Relaxed structures: Al

The amount of In in Al was varied, by putting it in place of one Al atom in cells of 72, 48 and 32 atoms. In each cell the atoms and the lattice relaxed.

Al (P63/mmc), relaxed in r2SCAN+rVV10:
{"group": "P6_3/mmc", "cell": {"a": 2.81, "c": 4.663}, "sites": [["Al", "2d", "1/3", "2/3", 0.75]]}

In substituting for Al in Al (P63/mmc), 1.39% In, relaxed in r2SCAN (doubtful: the k-mesh, or the interpolation on it, may be too coarse):
{"group": "R3m", "cell": {"a": 16.99, "c": 14.01}, "sites": [["Al", "3a", 0, 0, 0.3073], ["Al", "3a", 0, 0, 0.6373], ["Al", "9b", 0.0009, 0.5005, 0.3057], ["Al", "9b", 0.0555, 0.111, 0.4724], ["Al", "9b", 0.0568, 0.1137, 0.144], ["Al", "9b", 0.057, 0.1141, 0.8003], ["Al", "9b", 0.1667, 0.3335, 0.3059], ["Al", "9b", 0.1676, 0.3352, 0.9718], ["Al", "9b", 0.2211, 0.1106, 0.1389], ["Al", "9b", 0.2216, 0.1108, 0.4723], ["Al", "9b", 0.2217, 0.1108, 0.8055], ["Al", "18c", 0.0002, 0.1669, 0.3072], ["Al", "18c", 0.0002, 0.3351, 0.9722], ["Al", "18c", 0.0007, 0.172, 0.9721], ["Al", "18c", 0.0542, 0.4435, 0.4715], ["Al", "18c", 0.0545, 0.4442, 0.806], ["Al", "18c", 0.0555, 0.4448, 0.1391], ["Al", "18c", 0.1666, 0.4995, 0.304], ["In", "3a", 0, 0, 0.9721]]}

In substituting for Al in Al (P63/mmc), 1.39% In, relaxed in PBEsol (doubtful: the k-mesh, or the interpolation on it, may be too coarse):
{"group": "R3m", "cell": {"a": 17.077, "c": 14.116}, "sites": [["Al", "3a", 0, 0, 0.4739], ["Al", "3a", 0, 0, 0.804], ["Al", "9b", 0.0007, 0.5004, 0.4722], ["Al", "9b", 0.0555, 0.111, 0.639], ["Al", "9b", 0.0567, 0.1135, 0.3106], ["Al", "9b", 0.0569, 0.1138, 0.9672], ["Al", "9b", 0.1668, 0.3337, 0.4727], ["Al", "9b", 0.1676, 0.3351, 0.1384], ["Al", "9b", 0.2212, 0.1106, 0.3055], ["Al", "9b", 0.2215, 0.1108, 0.9723], ["Al", "9b", 0.2217, 0.1109, 0.639], ["Al", "18c", 0.0001, 0.3349, 0.1389], ["Al", "18c", 0.0002, 0.1669, 0.4739], ["Al", "18c", 0.0008, 0.1717, 0.1387], ["Al", "18c", 0.0543, 0.4436, 0.6382], ["Al", "18c", 0.0546, 0.4442, 0.9727], ["Al", "18c", 0.0554, 0.4447, 0.3057], ["Al", "18c", 0.1666, 0.4996, 0.4707], ["In", "3a", 0, 0, 0.1388]]}

In substituting for Al in Al (P63/mmc), 1.39% In, relaxed in r2SCAN+rVV10 (doubtful: the k-mesh, or the interpolation on it, may be too coarse):
{"group": "R3m", "cell": {"a": 16.974, "c": 13.982}, "sites": [["Al", "3a", 0, 0, 0.3072], ["Al", "3a", 0, 0, 0.6374], ["Al", "9b", 0.0008, 0.5004, 0.3055], ["Al", "9b", 0.0555, 0.111, 0.4724], ["Al", "9b", 0.0568, 0.1136, 0.144], ["Al", "9b", 0.057, 0.114, 0.8004], ["Al", "9b", 0.1668, 0.3335, 0.3059], ["Al", "9b", 0.1676, 0.3352, 0.9718], ["Al", "9b", 0.2212, 0.1106, 0.1389], ["Al", "9b", 0.2216, 0.1108, 0.4723], ["Al", "9b", 0.2217, 0.1108, 0.8055], ["Al", "18c", 0.0002, 0.1669, 0.3072], ["Al", "18c", 0.0002, 0.335, 0.9722], ["Al", "18c", 0.0007, 0.1719, 0.9721], ["Al", "18c", 0.0542, 0.4436, 0.4715], ["Al", "18c", 0.0546, 0.4442, 0.806], ["Al", "18c", 0.0555, 0.4447, 0.1391], ["Al", "18c", 0.1666, 0.4995, 0.3041], ["In", "3a", 0, 0, 0.9721]]}

In substituting for Al in Al (P63/mmc), 2.08% In, relaxed in r2SCAN (doubtful: the k-mesh, or the interpolation on it, may be too coarse):
{"group": "P-62m", "cell": {"a": 9.787, "c": 9.347}, "sites": [["Al", "1a", 0, 0, 0], ["Al", "2c", "1/3", "2/3", 0], ["Al", "2d", "1/3", "2/3", 0.5], ["Al", "3f", 0, 0.5003, 0], ["Al", "3g", 0, 0.5006, 0.5], ["Al", "6i", 0, 0.1705, 0.2439], ["Al", "6i", 0, 0.6681, 0.2509], ["Al", "6j", 0.1669, 0.8316, 0], ["Al", "6k", 0.1694, 0.3408, 0.5], ["Al", "12l", 0.1665, 0.5015, 0.2493], ["In", "1b", 0, 0, 0.5]]}

In substituting for Al in Al (P63/mmc), 2.08% In, relaxed in PBEsol (doubtful: the k-mesh, or the interpolation on it, may be too coarse):
{"group": "P-62m", "cell": {"a": 9.875, "c": 9.367}, "sites": [["Al", "1a", 0, 0, 0], ["Al", "2c", "1/3", "2/3", 0], ["Al", "2d", "1/3", "2/3", 0.5], ["Al", "3f", 0, 0.5006, 0], ["Al", "3g", 0, 0.5012, 0.5], ["Al", "6i", 0, 0.1706, 0.2442], ["Al", "6i", 0, 0.6683, 0.2511], ["Al", "6j", 0.1668, 0.8316, 0], ["Al", "6k", 0.169, 0.3406, 0.5], ["Al", "12l", 0.1663, 0.5015, 0.2493], ["In", "1b", 0, 0, 0.5]]}

In substituting for Al in Al (P63/mmc), 2.08% In, relaxed in r2SCAN+rVV10 (doubtful: the k-mesh, or the interpolation on it, may be too coarse):
{"group": "P-62m", "cell": {"a": 9.777, "c": 9.332}, "sites": [["Al", "1a", 0, 0, 0], ["Al", "2c", "1/3", "2/3", 0], ["Al", "2d", "1/3", "2/3", 0.5], ["Al", "3f", 0, 0.5003, 0], ["Al", "3g", 0, 0.5006, 0.5], ["Al", "6i", 0, 0.1705, 0.2439], ["Al", "6i", 0, 0.6681, 0.2509], ["Al", "6j", 0.1668, 0.8316, 0], ["Al", "6k", 0.1694, 0.3406, 0.5], ["Al", "12l", 0.1665, 0.5015, 0.2493], ["In", "1b", 0, 0, 0.5]]}

In substituting for Al in Al (P63/mmc), 3.12% In, relaxed in r2SCAN:
{"group": "Imm2", "cell": {"a": 9.375, "b": 11.391, "c": 9.793}, "sites": [["Al", "2a", 0, 0, 0.4596], ["Al", "2a", 0, 0, 0.9587], ["Al", "2b", 0, 0.5, 0.4573], ["Al", "4c", 0.2441, 0, 0.2881], ["Al", "4c", 0.2487, 0.5, 0.29], ["Al", "4d", 0, 0.1242, 0.7108], ["Al", "4d", 0, 0.1251, 0.2083], ["Al", "4d", 0, 0.2447, 0.9597], ["Al", "4d", 0, 0.2493, 0.4578], ["Al", "4d", 0, 0.3709, 0.2136], ["Al", "4d", 0, 0.3725, 0.7021], ["Al", "8e", 0.2443, 0.1278, 0.5441], ["Al", "8e", 0.2483, 0.2519, 0.7924], ["Al", "8e", 0.25, 0.3758, 0.5399], ["In", "2b", 0, 0.5, 0.9582]]}

In substituting for Al in Al (P63/mmc), 3.12% In, relaxed in PBEsol:
{"group": "Imm2", "cell": {"a": 9.417, "b": 11.46, "c": 9.857}, "sites": [["Al", "2a", 0, 0, 0.5428], ["Al", "2b", 0, 0.5, 0.0417], ["Al", "2b", 0, 0.5, 0.5404], ["Al", "4c", 0.2445, 0.5, 0.7118], ["Al", "4c", 0.2485, 0, 0.7102], ["Al", "4d", 0, 0.127, 0.2974], ["Al", "4d", 0, 0.1291, 0.7865], ["Al", "4d", 0, 0.2506, 0.542], ["Al", "4d", 0, 0.255, 0.0404], ["Al", "4d", 0, 0.3749, 0.7918], ["Al", "4d", 0, 0.3756, 0.2894], ["Al", "8e", 0.2448, 0.3723, 0.456], ["Al", "8e", 0.2481, 0.248, 0.2076], ["Al", "8e", 0.2499, 0.1242, 0.4601], ["In", "2a", 0, 0, 0.0414]]}

In substituting for Al in Al (P63/mmc), 3.12% In, relaxed in r2SCAN+rVV10:
{"group": "Imm2", "cell": {"a": 9.363, "b": 11.37, "c": 9.783}, "sites": [["Al", "2a", 0, 0, 0.5426], ["Al", "2b", 0, 0.5, 0.0414], ["Al", "2b", 0, 0.5, 0.5405], ["Al", "4c", 0.2443, 0.5, 0.7119], ["Al", "4c", 0.2488, 0, 0.71], ["Al", "4d", 0, 0.1273, 0.2976], ["Al", "4d", 0, 0.129, 0.7864], ["Al", "4d", 0, 0.2506, 0.5421], ["Al", "4d", 0, 0.2552, 0.0404], ["Al", "4d", 0, 0.3749, 0.7917], ["Al", "4d", 0, 0.3757, 0.2894], ["Al", "8e", 0.2445, 0.3722, 0.456], ["Al", "8e", 0.2484, 0.2481, 0.2077], ["Al", "8e", 0.25, 0.1243, 0.4601], ["In", "2a", 0, 0, 0.0416]]}
